Computed properties of GaB4As2P2Sb (P1)

GaB4As2P2Sb was modelled from GaB4P4Sb (I-4; itself made from BP by substitution) by replacing 50% of the P by As in an ordered pattern.

Structure relaxed by HSE06 in the program VASP. Relaxed separately: r2SCAN (VASP) and the machine-learned potential PET-OMAD-S.

Computing times, on virtual CPUs of a shared Intel Xeon server
Method | k-points | One run
HSE06 (VASP) | 3×3×3 | not given
r2SCAN (VASP) | 6×6×6 | not given
GLLB-SC (GPAW) | 6×6×6 | 3.7 min on 4 CPUs
B3LYP (VASP) | 3×3×3 | not given
PET-OMAD-S | n/a | under 1 s on 1 CPU
One run is the wall time to compute the 10-atom cell from scratch, at fixed geometry with those k-points, plus any analysis of its bands, orbitals and charges, which differs between methods. Semilocal runs correct the energies, forces and stresses of HSE06 (VASP) for a coarse k-mesh, and a single run's time leaves them out.

Spin-orbit coupling is left out of the properties listed below, though the crystal holds Sb. The formation energy's elemental references include orthorhombic P. The HSE06 k-mesh is coarse, which can put its gap about 0.05 eV off.

The crystal is triclinic (P1). Its primitive cell in POSCAR format:
GaB4As2P2Sb
1.0
-3.8809 3.8853 2.4591
3.8959 -3.8975 2.5016
3.8845 3.901 -2.4781
B As P Ga Sb
4 2 2 1 1
Direct
0.145 0.7442 0.8067
0.6936 0.8775 0.6112
0.2671 0.0782 0.4123
0.9015 0.3017 0.1795
0.9961 0.6722 0.1005
0.3267 0.4289 0.3262
0.5699 0.8949 0.8935
0.1072 0.0027 0.6779
0.4909 0.4989 0.9893
0.752 0.2509 0.5028

Ga has 2 As at 2.38 to 2.39 and 2 P at 2.31 to 2.32 Å.

Band gap (eV): HSE06 gives 1.54, r2SCAN gives 1.11
Formation energy (eV/atom): HSE06 gives −0.124, r2SCAN gives −0.121, PET-OMAD-S gives −0.065
Volume per atom (Å³): HSE06 gives 15.03, r2SCAN gives 15.16, PET-OMAD-S gives 14.95
Bulk modulus (GPa): PET-OMAD-S gives 121
Harmonic-mean hole mass (m_e): HSE06 gives 0.26, r2SCAN gives 0.24

In HSE06 the gap is indirect. The hybrid B3LYP in the program VASP disagrees on the band gap, giving 2.13 eV.

At 0 K, PET-OMAD-S finds no imaginary vibration in a supercell of 80 atoms.